Crystal record: SiGe3S4Se4 (P1)

This crystal was built from GeSSe (I212121; itself made from GeSe2 by substitution) by rearranging the S and Se atoms into a pattern of space group Pc, then replacing 25% of the Ge by Si in an ordered pattern.

The geometry is from LDA (GPAW, 400 eV cutoff). Single-point runs followed with the hybrid PBE0@PBE (GPAW).

Computing times, on virtual CPUs of a shared server
Method | k-points | One run
LDA (GPAW) | 4×4×3 | 1.7 min on 2 CPUs
mBJ (VASP) | 4×4×3 | not given
PBE0@PBE (GPAW) | 2×2×2 | 63 s on 2 CPUs
One run is the wall time to compute the 12-atom cell from scratch, at fixed geometry with those k-points, plus any analysis of its bands, orbitals and charges, which differs between methods.

The formation energy's elemental references include the S8 molecule.

data_SiGe3S4Se4
_symmetry_space_group_name_H-M 'P1'
_symmetry_Int_Tables_number 1
_cell_length_a 6.04
_cell_length_b 6.062
_cell_length_c 7.807
_cell_angle_alpha 90.01
_cell_angle_beta 90.02
_cell_angle_gamma 99.46
loop_
_atom_site_label
_atom_site_fract_x
_atom_site_fract_y
_atom_site_fract_z
S1 0.3736 0.8879 0.3587
Se1 0.8755 0.3557 0.8861
Se2 0.8852 0.3853 0.3652
S2 0.375 0.8647 0.8891
Si1 0.4898 0.7567 0.1275
Ge1 0.0078 0.2421 0.6231
Ge2 0.4971 0.2584 0.3702
Ge3 0.0033 0.7421 0.8794
S3 0.3709 0.4042 0.1322
Se3 0.8797 0.856 0.6136
Se4 0.865 0.8813 0.1339
S4 0.3771 0.3657 0.621

Method | Band gap (eV) | Formation energy (eV/atom) | Volume per atom (Å³)
LDA | 1.28 | −0.371 | 23.50
PBE0@PBE | 3.00 | n/a | n/a

In LDA the gap is indirect; the valence edge is mainly Se p; the conduction edge is mainly Ge s and Se p.

At 0 K, the machine-learned potential PET-OMAD-S+D3(BJ) finds no imaginary vibration in a supercell of 48 atoms. Its LDA energy of mixing from GeSSe and SiSSe in the Pc structure is −9 meV/atom.